Crystal record: NaEu2AlP2 (Ibam)

The starting structure is that of Na3AlP2 (Ibam), with the Na on one of its sites replaced by Eu.

VASP relaxed the atoms and the lattice in PBE+U, with PBE PAW potentials (Na_pv, Al, P, Eu), a 520 eV cutoff, Gaussian smearing of 0.1 eV, U = 6 eV on Eu f and 4×4×2 k-points along the computed cell's own vectors. The spins are collinear and spin–orbit coupling is left out, so no moment has an orbital part. An atom's moment is the part within a sphere round it, so the atoms' moments needn't add up to the cell's. In a test, a search of spin orders like the one below ended with antiparallel spins for three in four known antiferromagnets, and with parallel ones for seven in eight ferromagnets.

Computing times, on virtual CPUs of a shared server
Method | k-points | Work | Runs | Total CPU time
PBE+U (VASP) | 4×4×2 | 1 cell of 24 atoms, relaxed | 16 | 45 h
A total includes any relaxation, mostly from another method's geometry, and further runs for band edges, spin states, other properties or references, whose cells and meshes can differ.

The PBE+U formation energy is against the pure elements, each relaxed by the same method, and has no fitted corrections. In a test on known compounds, such values lay typically 0.05 eV per atom from measured enthalpies, and over 0.18 in one case of ten. It doesn't show whether the crystal is stable against other compounds.

Net spin moment of the 24-atom cell: PBE+U gives 0.00 μB
Formation energy: PBE+U gives −0.629 eV/atom
Volume: PBE+U gives 26.00 Å³ per atom

In PBE+U the state given has antiparallel spins that cancel, and no gap or one of under 0.1 eV. Its spins started with sizes of 7 μB on Eu. The cell was doubled to hold this order. The crystal was first relaxed from a start with parallel spins, and two other patterns of signs were then tried at that geometry. The lower lay 4 meV per atom of Eu below the first state, so it was relaxed in its turn and is the one given. The first had parallel spins, with a net moment of 63.27 μB for this cell. So small a difference leaves the true order open. The relaxation kept the symmetry of the atoms and their starting spins. Any distortions of under 0.02 Å were then averaged out.

The crystal is orthorhombic (Ibam). Its 24-atom cell in JSON:
{"lattice_angstrom": [[0.0, 0.0, -6.1744], [7.7407, 0.0, 0.0], [0.0, -13.0555, 0.0]], "species": ["Na", "Na", "Na", "Na", "Al", "Al", "Al", "Al", "P", "P", "P", "P", "P", "P", "P", "P", "Eu", "Eu", "Eu", "Eu", "Eu", "Eu", "Eu", "Eu"], "fractional": [[0.75, 0.0, 0.5], [0.75, 0.5, 0.0], [0.25, 0.5, 0.0], [0.25, 0.0, 0.5], [0.75, 0.0, 0.0], [0.25, 0.0, 0.0], [0.25, 0.5, 0.5], [0.75, 0.5, 0.5], [0.5, 0.1892, 0.0901], [0.0, 0.3108, 0.4099], [0.5, 0.3108, 0.5901], [0.0, 0.1892, 0.9099], [0.0, 0.6892, 0.5901], [0.5, 0.8108, 0.9099], [0.0, 0.8108, 0.0901], [0.5, 0.6892, 0.4099], [0.0, 0.1711, 0.1915], [0.0, 0.3289, 0.6915], [0.5, 0.1711, 0.8085], [0.5, 0.3289, 0.3085], [0.5, 0.6711, 0.6915], [0.5, 0.8289, 0.1915], [0.0, 0.6711, 0.3085], [0.0, 0.8289, 0.8085]]}

Spin moments in μB, in the same order of atoms:
PBE+U: 0.00 0.00 0.00 0.00 0.00 0.00 0.00 0.00 −0.01 −0.01 0.01 0.01 0.01 0.01 −0.01 −0.01 6.87 −6.87 −6.87 6.87 −6.87 6.87 6.87 −6.87